Relaxed structures: Ta3B4

In Ta3B4, one B atom in 20 (9-fold site) was replaced by Al, P or Ga. All runs used one cell of 35 atoms, in which the atoms and the lattice relaxed.

Al substituting for B (9-fold site) in Ta3B4 (Immm), 1 in 20, relaxed in r2SCAN:
35
Lattice="6.3537 3.3069 0 3.1765 -6.6131 0 -4.7651 1.6531 -7.055" pbc="T T T"
Ta -1.588 -1.653 -7.047
Ta 1.59 -1.682 -7.017
Ta 1.587 1.682 -7.017
B -0.009 -3.295 -6.158
B -3.168 -0.012 -6.158
B -0.012 0 -6.135
B 3.189 0.001 -6.135
B 0 3.307 -6.149
B 1.593 -3.301 -5.175
B -1.589 -0.006 -5.164
B 1.588 0 -5.175
B 4.766 0.006 -5.164
B 1.583 3.301 -5.175
Ta 0 -4.96 -4.53
Ta 0.005 -1.654 -4.444
Ta 3.184 -1.647 -4.446
Ta -0.007 1.647 -4.446
Ta 3.172 1.654 -4.444
Ta 4.703 -3.375 -2.637
Ta 1.65 -3.238 -2.637
Ta 1.588 0 -2.602
Ta 4.689 0.064 -2.633
Ta 4.841 3.244 -2.633
Al 6.353 -1.653 -1.973
B 3.186 -4.976 -1.874
B 0.013 -1.676 -1.876
B 3.168 -1.637 -1.874
B 3.163 1.676 -1.876
B 4.77 -4.958 -0.902
B 1.584 -1.655 -0.902
B 4.765 1.654 -0.898
B 8.06 -1.656 -0.845
B 4.647 -1.65 -0.845
Ta 0.005 -0.013 -0.001
Ta 3.171 0.013 -0.001

Al substituting for B (9-fold site) in Ta3B4 (Immm), 1 in 20, relaxed in PBEsol:
35
Lattice="6.3325 3.2909 0 3.1661 -6.5816 0 -4.7493 1.6454 -7.0379" pbc="T T T"
Ta 1.585 -1.673 -6.999
Ta -1.583 -1.645 -7.03
Ta 1.581 1.673 -6.999
B -0.009 -3.279 -6.142
B -3.157 -0.012 -6.142
B -0.01 -0.001 -6.118
B 3.177 0.001 -6.118
B 0 3.291 -6.132
B 1.588 -3.286 -5.162
B -1.583 -0.006 -5.152
B 1.583 0 -5.161
B 4.749 0.006 -5.152
B 1.578 3.286 -5.162
Ta 0 -4.936 -4.518
Ta 0.005 -1.647 -4.431
Ta 3.173 -1.639 -4.433
Ta -0.007 1.639 -4.433
Ta 3.161 1.647 -4.431
Ta 4.685 -3.36 -2.633
Ta 1.648 -3.222 -2.633
Ta 1.583 0 -2.598
Ta 4.672 0.065 -2.63
Ta 4.827 3.226 -2.63
Al 6.332 -1.645 -1.971
B 3.174 -4.954 -1.871
B 0.014 -1.67 -1.871
B 3.158 -1.628 -1.871
B 3.152 1.67 -1.871
B 4.753 -4.934 -0.901
B 1.579 -1.647 -0.901
B 4.749 1.645 -0.897
B 4.631 -1.641 -0.843
B 8.034 -1.649 -0.843
Ta 0.006 -0.013 -0.001
Ta 3.161 0.013 -0.001

Al substituting for B (9-fold site) in Ta3B4 (Immm), 1 in 20, relaxed in HSE06:
35
Lattice="6.3488 3.3037 0 3.1735 -6.6059 0 -4.7611 1.6511 -7.04" pbc="T T T"
Ta -1.587 -1.652 -7.033
Ta 1.589 -1.681 -7.002
Ta 1.586 1.681 -7.002
B -0.01 -3.292 -6.145
B -3.165 -0.012 -6.145
B -0.011 -0.001 -6.122
B 3.186 0.001 -6.122
B 0 3.303 -6.135
B 1.592 -3.297 -5.163
B -1.587 -0.006 -5.151
B 1.587 0 -5.162
B 4.761 0.007 -5.151
B 1.582 3.297 -5.163
Ta -0.001 -4.955 -4.521
Ta 0.005 -1.653 -4.435
Ta 3.181 -1.645 -4.436
Ta -0.007 1.645 -4.436
Ta 3.169 1.653 -4.435
Ta 4.7 -3.371 -2.63
Ta 1.648 -3.234 -2.63
Ta 1.587 0 -2.596
Ta 4.686 0.063 -2.626
Ta 4.837 3.241 -2.626
Al 6.348 -1.651 -1.969
B 3.182 -4.97 -1.873
B 0.013 -1.673 -1.875
B 3.165 -1.636 -1.873
B 3.161 1.673 -1.875
B 4.765 -4.953 -0.901
B 1.583 -1.653 -0.901
B 4.761 1.652 -0.896
B 8.053 -1.654 -0.844
B 4.644 -1.648 -0.844
Ta 0.005 -0.012 -0.002
Ta 3.169 0.013 -0.002

P substituting for B (9-fold site) in Ta3B4 (Immm), 1 in 20, relaxed in r2SCAN:
35
Lattice="6.324 3.3017 0 3.163 -6.6052 0 -4.7435 1.6518 -7.0258" pbc="T T T"
Ta -1.581 -1.651 -7.018
Ta 1.584 -1.662 -7.012
Ta 1.578 1.662 -7.012
B -0.004 -3.297 -6.129
B -3.158 -0.005 -6.129
B -0.007 0.001 -6.112
B 3.169 -0.001 -6.112
B 0 3.302 -6.125
B 1.583 -3.301 -5.148
B -1.586 -0.002 -5.14
B 1.581 0 -5.146
B 4.748 0.002 -5.14
B 1.579 3.3 -5.148
Ta 0.001 -4.954 -4.473
Ta 0.004 -1.647 -4.427
Ta 3.163 -1.65 -4.432
Ta -0.001 1.649 -4.432
Ta 3.158 1.647 -4.427
Ta 1.62 -3.266 -2.609
Ta 4.705 -3.34 -2.609
Ta 1.581 0 -2.599
Ta 4.7 0.036 -2.612
Ta 4.786 3.265 -2.612
P 6.325 -1.652 -1.964
B 3.179 -4.967 -1.871
B 0.01 -1.651 -1.87
B 3.146 -1.639 -1.871
B 3.152 1.651 -1.87
B 4.75 -4.956 -0.897
B 1.575 -1.65 -0.897
B 8.006 -1.654 -0.857
B 4.644 -1.65 -0.857
B 4.743 1.651 -0.898
Ta 0.004 -0.006 -0.003
Ta 3.158 0.005 -0.003

P substituting for B (9-fold site) in Ta3B4 (Immm), 1 in 20, relaxed in PBEsol:
35
Lattice="6.3035 3.2863 0 3.1522 -6.5734 0 -4.7278 1.6436 -7.0097" pbc="T T T"
Ta 1.579 -1.653 -6.995
Ta -1.576 -1.643 -7.002
Ta 1.573 1.653 -6.995
B -0.004 -3.281 -6.114
B -3.148 -0.006 -6.114
B -0.006 0.001 -6.096
B 3.158 -0.001 -6.096
B 0 3.287 -6.11
B 1.578 -3.285 -5.137
B -1.58 -0.003 -5.128
B 1.576 0 -5.133
B 4.732 0.003 -5.128
B 1.574 3.284 -5.137
Ta 0 -4.93 -4.461
Ta 0.004 -1.64 -4.415
Ta 3.153 -1.641 -4.42
Ta -0.001 1.641 -4.42
Ta 3.147 1.64 -4.415
Ta 4.688 -3.324 -2.606
Ta 1.616 -3.25 -2.606
Ta 1.576 0 -2.595
Ta 4.684 0.038 -2.608
Ta 4.771 3.249 -2.608
P 6.304 -1.644 -1.962
B 3.167 -4.944 -1.868
B 0.01 -1.644 -1.865
B 3.137 -1.63 -1.868
B 3.141 1.644 -1.865
B 4.734 -4.932 -0.897
B 1.57 -1.642 -0.897
B 4.629 -1.641 -0.856
B 7.979 -1.646 -0.856
B 4.728 1.643 -0.897
Ta 0.004 -0.005 -0.003
Ta 3.147 0.005 -0.003

P substituting for B (9-fold site) in Ta3B4 (Immm), 1 in 20, relaxed in HSE06:
35
Lattice="6.3188 3.2971 0 3.1615 -6.5984 0 -4.7401 1.6506 -7.0103" pbc="T T T"
Ta 1.584 -1.659 -6.997
Ta -1.579 -1.649 -7.003
Ta 1.576 1.659 -6.997
B -0.003 -3.294 -6.115
B -3.156 -0.004 -6.115
B -0.007 0.001 -6.098
B 3.167 -0.002 -6.098
B -0.001 3.299 -6.111
B 1.582 -3.297 -5.135
B -1.585 -0.002 -5.126
B 1.58 0 -5.132
B 4.745 0.001 -5.126
B 1.577 3.296 -5.135
Ta 0.001 -4.948 -4.462
Ta 0.005 -1.645 -4.417
Ta 3.161 -1.648 -4.422
Ta -0.002 1.647 -4.422
Ta 3.155 1.644 -4.417
Ta 1.618 -3.263 -2.603
Ta 4.703 -3.336 -2.603
Ta 1.58 0 -2.593
Ta 4.697 0.035 -2.606
Ta 4.781 3.261 -2.606
P 6.32 -1.651 -1.96
B 3.178 -4.961 -1.87
B 0.01 -1.649 -1.869
B 3.143 -1.638 -1.87
B 3.15 1.648 -1.869
B 4.748 -4.951 -0.896
B 8.002 -1.653 -0.856
B 1.573 -1.649 -0.896
B 4.638 -1.649 -0.856
B 4.739 1.648 -0.896
Ta 0.004 -0.004 -0.004
Ta 3.156 0.004 -0.004

Ga substituting for B (9-fold site) in Ta3B4 (Immm), 1 in 20, relaxed in r2SCAN:
35
Lattice="6.3489 3.312 0 3.1741 -6.6233 0 -4.7615 1.6556 -7.0496" pbc="T T T"
Ta -1.587 -1.656 -7.042
Ta 1.589 -1.703 -7.006
Ta 1.585 1.703 -7.006
B -0.008 -3.305 -6.152
B -3.166 -0.007 -6.152
B -0.009 0 -6.136
B 3.183 0.001 -6.136
B 0 3.312 -6.141
B 1.593 -3.312 -5.164
B -1.587 -0.007 -5.16
B 1.587 0 -5.176
B 4.762 0.007 -5.16
B 1.581 3.312 -5.164
Ta 0 -4.968 -4.524
Ta 0.007 -1.66 -4.444
Ta 3.181 -1.648 -4.444
Ta -0.007 1.648 -4.444
Ta 3.167 1.66 -4.444
Ta 4.698 -3.385 -2.636
Ta 1.651 -3.238 -2.636
Ta 1.587 0 -2.6
Ta 4.687 0.07 -2.636
Ta 4.836 3.243 -2.636
Ga 6.349 -1.656 -1.958
B 3.18 -4.983 -1.876
B 0.013 -1.673 -1.877
B 3.169 -1.64 -1.876
B 3.161 1.673 -1.877
B 4.764 -4.969 -0.902
B 1.584 -1.655 -0.902
B 4.762 1.656 -0.899
B 4.632 -1.652 -0.843
B 8.065 -1.659 -0.843
Ta 3.17 0.017 -0.001
Ta 6.353 3.296 -0.001

Ga substituting for B (9-fold site) in Ta3B4 (Immm), 1 in 20, relaxed in PBEsol:
35
Lattice="6.3274 3.2955 0 3.1636 -6.5908 0 -4.7455 1.6476 -7.0328" pbc="T T T"
Ta 1.584 -1.691 -6.989
Ta -1.582 -1.648 -7.025
Ta 1.58 1.691 -6.989
B -0.008 -3.289 -6.136
B -3.156 -0.007 -6.136
B -0.008 -0.001 -6.119
B 3.172 0.001 -6.119
B 0 3.295 -6.125
B 1.588 -3.296 -5.151
B 1.582 0 -5.162
B 1.576 3.296 -5.151
B -1.582 -0.007 -5.148
B 4.746 0.007 -5.148
Ta 0 -4.943 -4.511
Ta 0.007 -1.652 -4.431
Ta 3.171 -1.64 -4.431
Ta -0.007 1.64 -4.431
Ta 3.156 1.652 -4.431
Ta 4.68 -3.368 -2.633
Ta 1.648 -3.222 -2.633
Ta 1.582 0 -2.597
Ta 4.67 0.07 -2.633
Ta 4.821 3.225 -2.633
Ga 6.327 -1.648 -1.955
B 3.169 -4.96 -1.873
B 0.014 -1.666 -1.871
B 3.158 -1.631 -1.873
B 3.15 1.667 -1.871
B 4.748 -4.944 -0.901
B 1.579 -1.647 -0.901
B 4.746 1.648 -0.898
B 8.038 -1.651 -0.842
B 4.617 -1.644 -0.842
Ta 3.159 0.015 -0.001
Ta 6.332 3.28 -0.001

Ga substituting for B (9-fold site) in Ta3B4 (Immm), 1 in 20, relaxed in r2SCAN+SOC:
35
Lattice="6.3444 3.3137 0 3.1721 -6.6272 0 -4.7582 1.6568 -7.0436" pbc="T T T"
Ta -1.586 -1.657 -7.035
Ta 1.588 -1.705 -7
Ta 1.584 1.705 -7
B -0.009 -3.307 -6.147
B -3.164 -0.007 -6.147
B -0.009 0 -6.131
B 3.181 0.001 -6.131
B 0 3.314 -6.135
B 1.592 -3.314 -5.157
B -1.586 -0.008 -5.154
B 1.586 0 -5.171
B 4.758 0.008 -5.154
B 1.58 3.314 -5.157
Ta 0 -4.97 -4.521
Ta 0.008 -1.661 -4.441
Ta 3.18 -1.648 -4.44
Ta -0.008 1.648 -4.44
Ta 3.165 1.661 -4.441
Ta 4.694 -3.388 -2.634
Ta 1.65 -3.239 -2.634
Ta 1.586 0 -2.598
Ta 4.684 0.07 -2.634
Ta 4.833 3.243 -2.634
Ga 6.344 -1.657 -1.958
B 3.177 -4.986 -1.876
B 0.013 -1.674 -1.877
B 3.167 -1.641 -1.876
B 3.159 1.674 -1.877
B 4.761 -4.972 -0.901
B 1.584 -1.656 -0.901
B 4.758 1.657 -0.898
B 4.629 -1.653 -0.843
B 8.059 -1.66 -0.843
Ta 3.168 0.017 -0.001
Ta 6.348 3.297 -0.001

Ga substituting for B (9-fold site) in Ta3B4 (Immm), 1 in 20, relaxed in HSE06:
35
Lattice="6.3455 3.3093 0 3.1718 -6.6169 0 -4.7586 1.6538 -7.0352" pbc="T T T"
Ta -1.586 -1.654 -7.028
Ta 1.587 -1.701 -6.991
Ta 1.585 1.701 -6.991
B -0.008 -3.302 -6.139
B -3.165 -0.007 -6.139
B -0.009 -0.001 -6.123
B 3.182 0.001 -6.123
B 0 3.309 -6.128
B 1.593 -3.308 -5.151
B 1.586 0 -5.163
B 1.58 3.309 -5.151
B -1.586 -0.008 -5.147
B 4.758 0.009 -5.147
Ta -0.001 -4.963 -4.518
Ta 0.007 -1.659 -4.435
Ta 3.18 -1.646 -4.435
Ta -0.007 1.646 -4.435
Ta 3.165 1.659 -4.435
Ta 4.695 -3.382 -2.63
Ta 1.649 -3.234 -2.63
Ta 1.586 0 -2.593
Ta 4.684 0.07 -2.63
Ta 4.834 3.24 -2.63
Ga 6.345 -1.654 -1.955
B 3.178 -4.978 -1.875
B 0.013 -1.671 -1.875
B 3.167 -1.639 -1.875
B 3.16 1.672 -1.875
B 4.761 -4.963 -0.901
B 1.583 -1.653 -0.901
B 4.759 1.655 -0.897
B 4.628 -1.651 -0.842
B 8.062 -1.656 -0.842
Ta 3.169 0.016 -0.001
Ta 6.349 3.294 -0.001
